Computed properties of HfSi3C2Ge2 (Cmm2)

HfSi3C2Ge2 was built from SnSi3C2Ge2 (Cmm2; itself made from SiC by substitution) by replacing Sn by Hf.

Method
r2SCAN: meta-GGA DFT (VASP), gave the structure
PBE: plane-wave DFT (GPAW), relaxed for itself
PET-MAD-S 1.6: machine-learned potential, relaxed for itself

Computing times, on virtual CPUs of a shared server
Method | k-points | One run
r2SCAN (VASP) | 8×8×8 | not given
r2SCAN (GPAW) | 8×8×8 | 2.6 min on 8 CPUs
PBE (GPAW) | 8×8×8 | 4.1 min on 2 CPUs
PET-MAD-S 1.6 | n/a | under 1 s on 1 CPU
One run is the wall time to compute the 8-atom cell from scratch, at fixed geometry with those k-points, plus any analysis of its bands, orbitals and charges, which differs between methods.

A machine-learned potential finds that this structure, once disturbed, distorts and gains at least 10 meV per atom. The density of states is a broadened average over interpolated bands, and can be 20% or more from the value at the Fermi level itself. The formation energy's elemental references include diamond-cubic C.

Structure
{"space_group": "Cmm2 (No. 35)", "abc_angstrom": [6.196, 7.462, 5.548], "angles": [90, 90, 90], "sites": [["C", "4e", 0, 0.2279, 0.9972], ["Si", "4c", 0.25, 0.25, 0.8082], ["Si", "2a", 0, 0, 0.161], ["Ge", "4d", 0.2504, 0, 0.5366], ["Hf", "2b", 0, 0.5, 0.155]]}

Stability
At 0 K, PET-MAD-S 1.6 finds a vibration that is very soft or unstable. In r2SCAN it is unstable against its elements.

Properties
Property | Method and value
Formation energy (eV/atom) | r2SCAN gives 0.148, PBE gives 0.188, PET-MAD-S 1.6 gives 0.139
Volume per atom (Å³) | r2SCAN gives 16.03, PBE gives 16.47, PET-MAD-S 1.6 gives 16.04
Bulk modulus (GPa) | PET-MAD-S 1.6 gives 115
Density of states at E_F (states/eV per atom) | r2SCAN gives 0.22, PBE gives 0.28

It has no band gap in r2SCAN. The tight-binding model GFN1-xTB has no result, as it failed a test of convergence.